Crystal record: MnNi3S4 (P-43m)

The starting structure is a calculated one from the Alexandria database (agm002237487).

Method
r2SCAN: meta-GGA DFT (VASP), gave the structure
HSE06: hybrid DFT (VASP), at the r2SCAN geometry
PBEsol: plane-wave DFT (VASP), relaxed for itself

Computing times, on virtual CPUs of a shared Intel Xeon server
Method | k-points | One run
r2SCAN (VASP) | 8×8×8 | not given
r2SCAN (GPAW) | 8×8×8 | 7.4 min on 8 CPUs
PBEsol (VASP) | 8×8×8 | not given
LAK (VASP) | 8×8×8 | not given
HSE06 (VASP) | 6×6×6 | not given
PBEsol+DMFT (w2dynamics) | 10×10×10 | not given
One run is the wall time to compute the 8-atom cell from scratch, at fixed geometry with those k-points, plus any analysis of its bands, orbitals and charges, which differs between methods. HSE06 (VASP) takes its exact exchange from every second k-point along each axis. DMFT's k-points and times are for primitive cells, which can have fewer atoms, and one run covers its bands and all the iterations of its loop.

The properties listed below are for a state with no moment on Mn or Ni. The formation energy's elemental references include antiferromagnetic fcc Mn and the S8 molecule. HSE06 tends to make a metal's bands too wide and its moments too large, so a GGA is often nearer to measurement. The density of states is a broadened average over interpolated bands, and can be 20% or more from the value at the Fermi level itself.

Structure
The crystal is cubic (P-43m). Its primitive cell in extended XYZ format, in Å:
8
Lattice="5.1059 0 0 0 5.1059 0 0 0 5.1059" pbc="T T T"
S 1.318 1.318 1.318
S 1.318 3.788 3.788
S 3.788 3.788 1.318
S 3.788 1.318 3.788
Mn 2.553 2.553 2.553
Ni 0 2.553 2.553
Ni 2.553 0 2.553
Ni 2.553 2.553 0

Properties
Property | r2SCAN | HSE06 | PBEsol
Formation energy (eV/atom) | −0.550 | n/a | −0.584
Volume per atom (Å³) | 16.64 | n/a | 16.27
Bulk modulus (GPa) | 75 | n/a | 75
Density of states at E_F (states/eV per atom) | 0.50 | 0.29 | 0.51
Shear modulus (GPa) | 36 | n/a | 32
Debye temperature from elasticity (K) | 368 | n/a | 350

It has no band gap in r2SCAN, and the states at the Fermi level are mainly Ni d. It has none in HSE06 either. GAM in the program VASP disagrees on the formation energy, giving −0.240 eV/atom. The machine-learned potential PET-OMat-S disagrees on the bulk modulus, giving 50 GPa. Dynamical mean-field theory (PBEsol+DMFT in w2dynamics; U = 6 eV and J = 0.76 eV on Mn d; U = 8.5 eV and J = 0.93 eV on Ni d; a static U of 3 eV on S p) describes the paramagnet at 600 K. Such results depend on U and J, and some true Mott insulators stay metals. The paramagnet is a Fermi liquid. It has a mass enhancement of 1.3 and no large unscreened d moment.

Stability
At 0 K, PBEsol finds no imaginary vibration at the zone centre.